WPt5 (R32)

The starting structure is a calculated one from the Open Quantum Materials Database.

Method
PBEsol: plane-wave DFT, gave the structure
HSE06: hybrid DFT, at the PBEsol geometry
PET-MAD-S 1.6: machine-learned potential, relaxed for itself
r2SCAN: meta-GGA DFT, relaxed for itself

Computing times, on virtual CPUs of a shared AMD EPYC server
Method | k-points | One run
PBEsol | 9×9×9 | 68 s on 1 CPU
r2SCAN | 9×9×9 | 32 s on 1 CPU
HSE06 | 9×9×9 | 52 s on 8 CPUs
PET-MAD-S 1.6 | n/a | under 1 s on 1 CPU
One run is the wall time to compute the 6-atom cell from scratch, at fixed geometry with those k-points, plus any analysis of its bands, orbitals and charges, which differs between methods.

HSE06 tends to make a metal's bands too wide and its moments too large, so a GGA is often nearer to measurement. The density of states is a broadened average over interpolated bands, and can be 20% or more from the value at the Fermi level itself.

Structure
The crystal is trigonal (R32). Its primitive cell in extended XYZ format, in Å:
6
Lattice="2.3966 1.3837 4.5308 -2.3966 1.3837 4.5308 0 -2.7674 4.5308" pbc="T T T"
W 0 0 0
Pt 0 0 4.528
Pt 0 0 9.065
Pt -1.59 0 6.796
Pt 0.795 -1.377 6.796
Pt 0.795 1.377 6.796

Properties
Property | PBEsol | HSE06 | PET-MAD-S 1.6 | r2SCAN
Formation energy (eV/atom) | −0.180 | n/a | −0.175 | −0.160
Volume per atom (Å³) | 15.02 | n/a | 15.33 | 15.24
Bulk modulus (GPa) | 308 | n/a | 266 | 297
Density of states at E_F (states/eV per atom) | 0.88 | 0.60 | n/a | 0.83
Shear modulus (GPa) | 96 | n/a | 79 | 88
Debye temperature from elasticity (K) | 287 | n/a | 262 | 276
Highest phonon at Γ (cm⁻¹) | 190 | n/a | 185 | 186

It has no band gap in PBEsol, and the states at the Fermi level are mainly Pt d. It has none in HSE06 either. The force field EAM disagrees on the shear modulus, giving 43 GPa.

Stability
At 0 K, PBEsol finds no imaginary vibration at the zone centre.